KCdMnF6 (Imma)

The starting structure is that of RbMgCoF6 (Imma), with Co replaced by Mn, Rb replaced by K, and Mg replaced by Cd.

VASP relaxed the atoms and the lattice in PBE+U, with PBE PAW potentials (F, K_sv, Mn_pv, Cd), a 520 eV cutoff, Gaussian smearing of 0.05 eV, U = 3.9 eV on Mn d and 4×4×4 k-points along the computed cell's own vectors. r2SCAN was run once at that geometry, with no U, from the same starting spins. The spins are collinear and spin–orbit coupling is left out, so no moment has an orbital part. An atom's moment is the part within a sphere round it, so the atoms' moments needn't add up to the cell's. In a test, such moments on V to Ni lay typically 0.2 to 0.4 μB from measured ordered moments. In a test, a search of spin orders like the one below ended with antiparallel spins for three in four known antiferromagnets, and with parallel ones for seven in eight ferromagnets.

Computing times, on virtual CPUs of a shared Intel Xeon server
Method | k-points | Work | Runs | Total CPU time
PBE+U (VASP) | 4×4×4 | 1 cell of 18 atoms, relaxed | 5 | 2.7 h
r2SCAN (VASP) | 4×4×4 | 1 cell of 18 atoms, fixed geometry | 1 | 2.2 h
A total includes any relaxation, mostly from another method's geometry, and further runs for band edges, spin states, other properties or references, whose cells and meshes can differ.

The atoms moved far, or the cell changed much in shape, as it relaxed. So its bonds may not be those of the starting structure. The PBE+U formation energy is against the pure elements, each relaxed by the same method but with no U on Mn. It includes the fitted corrections of Wang et al. (2021) that the Materials Project uses: −0.462 eV for each F and −1.668 eV for each Mn. In a test on known compounds, such values lay typically 0.05 eV per atom from measured enthalpies, and over 0.18 in one case of ten. It doesn't show whether the crystal is stable against other compounds.

Property | Method and value
Net spin moment of the 18-atom cell | PBE+U gives 0.00 μB, r2SCAN gives 0.00 μB
Formation energy | PBE+U gives −2.779 eV/atom
Volume | PBE+U gives 15.66 Å³ per atom

In PBE+U the state given has antiparallel spins that cancel, and a gap at the computed k-points. Its spins started with sizes of 5 μB on Mn. The crystal was first relaxed from a start with parallel spins, and one other pattern of signs was then tried at that geometry. That lay 9 meV per atom of Mn below the first state, so it was relaxed in its turn and is the one given. The first had parallel spins, with a net moment of 8.00 μB for this cell. So small a difference leaves the true order open. The relaxation kept the symmetry of the atoms and their starting spins. Any distortions of under 0.02 Å were then averaged out.

The crystal is orthorhombic (Imma). Its 18-atom cell in POSCAR format:
KCdMnF6
1.0
-3.5787 3.8794 5.0772
3.5787 -3.8794 5.0772
3.5787 3.8794 -5.0772
F K Mn Cd
12 2 2 2
Direct
0.6619 0.9119 0.75
0.3781 0.6281 0.75
0.9123 0.6861 0.8539
0.3322 0.0584 0.6461
0.9123 0.0584 0.2262
0.3322 0.6861 0.2738
0.3381 0.0881 0.25
0.6219 0.3719 0.25
0.0877 0.3139 0.1461
0.6678 0.9416 0.3539
0.0877 0.9416 0.7738
0.6678 0.3139 0.7262
0.9033 0.6533 0.25
0.0967 0.3467 0.75
0.5 0 0.5
0 0 0
0.5 0 0
0.5 0.5 0.5

Spin moments in μB, in the same order of atoms:
PBE+U: 0.00 0.00 0.00 0.00 0.00 0.00 0.00 0.00 0.00 0.00 0.00 0.00 0.00 0.00 3.83 −3.83 0.00 0.00
r2SCAN: 0.00 0.00 −0.01 0.01 −0.01 0.01 0.00 0.00 −0.01 0.01 −0.01 0.01 0.00 0.00 3.74 −3.74 0.00 0.00